Relaxed structures: WZnAl2

Films of WZnAl2 with (100) faces were cut to different thicknesses. Each has the bulk's composition, and bare surfaces. The in-plane lattice was held at the bulk's, and all atoms relaxed.

WZnAl2 (I-4m2), relaxed in r2SCAN+D3(BJ):
{"group": "I-4m2", "cell": {"a": 3.684, "c": 8.41}, "sites": [["Al", "2b", 0, 0, 0.5], ["Al", "2c", 0, 0.5, 0.25], ["W", "2a", 0, 0, 0], ["Zn", "2d", 0, 0.5, 0.75]]}

The (100) surface of WZnAl2 (I-4m2), 3.7 Å film, relaxed in r2SCAN:
8
Lattice="8.4551 0 0 0 3.703 0 0 0 14.847" pbc="T T F"
Zn 2.336 0 6.318
Al 8.19 1.852 6.471
Al 6.258 0 6.748
W 4.354 1.852 6.711
W 0.126 0 8.136
Al 2.031 1.852 8.099
Al 3.962 0 8.376
Zn 6.564 1.852 8.529

The (100) surface of WZnAl2 (I-4m2), 3.7 Å film, relaxed in PBEsol:
8
Lattice="8.4458 0 0 0 3.6938 0 0 0 14.847" pbc="T T F"
Al 8.226 1.847 6.319
Zn 2.343 0 6.421
Al 6.223 0 6.605
W 4.323 1.847 6.856
W 0.1 0 7.991
Al 2 1.847 8.242
Zn 6.566 1.847 8.426
Al 4.003 0 8.528

The (100) surface of WZnAl2 (I-4m2), 3.7 Å film, relaxed in r2SCAN+D3(BJ):
8
Lattice="8.4129 0 0 0 3.6837 0 0 0 14.847" pbc="T T F"
Zn 2.304 0 6.325
Al 8.177 1.842 6.478
Al 6.233 0 6.715
W 4.318 1.842 6.687
Al 2.026 1.842 8.132
W 0.112 0 8.16
Al 3.97 0 8.369
Zn 6.511 1.842 8.522

The (100) surface of WZnAl2 (I-4m2), 5.5 Å film, relaxed in r2SCAN:
12
Lattice="8.4551 0 0 0 3.703 0 0 0 16.6939" pbc="T T F"
Zn 2.203 0 6.467
Al 6.221 0 6.482
Al 0.073 1.852 6.53
W 4.213 1.852 6.573
Al 4.222 0 8.347
W 8.421 0 8.347
Al 2.098 1.852 8.347
Zn 6.34 1.852 8.347
W 4.213 1.852 10.121
Zn 2.203 0 10.227
Al 6.221 0 10.212
Al 0.073 1.852 10.164

The (100) surface of WZnAl2 (I-4m2), 5.5 Å film, relaxed in PBEsol:
12
Lattice="8.4458 0 0 0 3.6938 0 0 0 16.6939" pbc="T T F"
Zn 2.201 0 6.465
Al 6.221 0 6.471
Al 0.062 1.847 6.508
W 4.211 1.847 6.615
Al 4.216 0 8.347
W 8.416 0 8.347
Al 2.073 1.847 8.347
Zn 6.358 1.847 8.347
W 4.211 1.847 10.079
Zn 2.201 0 10.229
Al 6.221 0 10.223
Al 0.062 1.847 10.186

The (100) surface of WZnAl2 (I-4m2), 5.5 Å film, relaxed in r2SCAN+D3(BJ):
12
Lattice="8.4129 0 0 0 3.6837 0 0 0 16.6939" pbc="T T F"
Zn 2.185 0 6.463
Al 6.197 0 6.474
Al 0.076 1.842 6.522
W 4.189 1.842 6.566
Al 4.206 0 8.347
W 8.377 0 8.347
Al 2.087 1.842 8.347
Zn 6.306 1.842 8.347
W 4.189 1.842 10.128
Zn 2.185 0 10.231
Al 6.197 0 10.22
Al 0.076 1.842 10.172

The (100) surface of WZnAl2 (I-4m2), 7.4 Å film, relaxed in r2SCAN:
16
Lattice="8.4551 0 0 0 3.703 0 0 0 18.5409" pbc="T T F"
Zn 2.208 0 6.418
Al 0.379 1.852 6.435
Al 6.144 0 6.559
W 4.133 1.852 6.643
W 8.411 0 8.23
Zn 6.29 1.852 8.315
Al 4.157 0 8.429
Al 2.099 1.852 8.396
Al 6.326 0 10.145
Al 8.385 1.852 10.112
Zn 2.062 0 10.226
W 4.184 1.852 10.311
W 8.36 0 11.898
Al 1.916 1.852 11.982
Al 4.606 0 12.106
Zn 6.436 1.852 12.123

The (100) surface of WZnAl2 (I-4m2), 7.4 Å film, relaxed in PBEsol:
16
Lattice="8.4458 0 0 0 3.6938 0 0 0 18.5409" pbc="T T F"
Zn 2.205 0 6.424
Al 0.309 1.847 6.435
Al 6.161 0 6.548
W 4.147 1.847 6.658
W 8.408 0 8.245
Zn 6.295 1.847 8.326
Al 4.163 0 8.43
Al 2.095 1.847 8.378
Al 8.386 1.847 10.11
Zn 2.073 0 10.215
Al 6.318 0 10.163
W 4.185 1.847 10.295
W 8.37 0 11.883
Al 1.938 1.847 11.993
Al 4.532 0 12.105
Zn 6.428 1.847 12.117

The (100) surface of WZnAl2 (I-4m2), 7.4 Å film, relaxed in r2SCAN+D3(BJ):
16
Lattice="8.4129 0 0 0 3.6837 0 0 0 18.5409" pbc="T T F"
Zn 2.19 0 6.418
Al 0.35 1.842 6.439
Al 6.128 0 6.553
W 4.119 1.842 6.632
W 8.372 0 8.24
Zn 6.261 1.842 8.322
Al 4.145 0 8.419
Al 2.087 1.842 8.387
Al 8.352 1.842 10.121
Zn 2.055 0 10.219
Al 6.294 0 10.153
W 4.165 1.842 10.3
W 8.325 0 11.909
Al 1.921 1.842 11.988
Al 4.557 0 12.102
Zn 6.396 1.842 12.123

The (100) surface of WZnAl2 (I-4m2), 9.2 Å film, relaxed in r2SCAN:
20
Lattice="8.4551 0 0 0 3.703 0 0 0 20.3879" pbc="T T F"
Zn 2.207 0 6.416
Al 6.181 0 6.523
Al 0.303 1.852 6.491
W 4.166 1.852 6.594
W 8.425 0 8.309
Zn 6.323 1.852 8.316
Al 4.193 0 8.354
Al 2.111 1.852 8.374
Zn 2.064 0 10.194
Al 6.302 0 10.194
W 4.189 1.852 10.194
Al 8.406 1.852 10.194
Al 4.193 0 12.034
Al 2.111 1.852 12.014
W 8.425 0 12.079
Zn 6.323 1.852 12.072
W 4.166 1.852 13.793
Al 6.181 0 13.865
Al 0.303 1.852 13.897
Zn 2.207 0 13.972

The (100) surface of WZnAl2 (I-4m2), 9.2 Å film, relaxed in PBEsol:
20
Lattice="8.4458 0 0 0 3.6938 0 0 0 20.3879" pbc="T T F"
Zn 2.21 0 6.446
Al 6.217 0 6.503
Al 0.101 1.847 6.501
W 4.207 1.847 6.616
W 8.431 0 8.339
Al 2.101 1.847 8.328
Zn 6.335 1.847 8.335
Al 4.206 0 8.362
Zn 2.097 0 10.194
Al 6.323 0 10.194
W 4.204 1.847 10.194
Al 8.442 1.847 10.194
Al 4.206 0 12.026
W 8.431 0 12.048
Al 2.101 1.847 12.059
Zn 6.335 1.847 12.053
W 4.207 1.847 13.772
Zn 2.21 0 13.942
Al 6.217 0 13.885
Al 0.101 1.847 13.887

The (100) surface of WZnAl2 (I-4m2), 9.2 Å film, relaxed in r2SCAN+D3(BJ):
20
Lattice="8.4129 0 0 0 3.6837 0 0 0 20.3879" pbc="T T F"
Zn 2.188 0 6.423
Al 6.162 0 6.522
Al 0.276 1.842 6.496
W 4.15 1.842 6.591
W 8.385 0 8.319
Zn 6.292 1.842 8.324
Al 4.179 0 8.353
Al 2.099 1.842 8.371
Zn 2.06 0 10.194
Al 6.273 0 10.194
W 4.17 1.842 10.194
Al 8.372 1.842 10.194
Al 4.179 0 12.034
Al 2.099 1.842 12.017
W 8.385 0 12.069
Zn 6.292 1.842 12.064
W 4.15 1.842 13.797
Al 6.162 0 13.866
Al 0.276 1.842 13.892
Zn 2.188 0 13.965
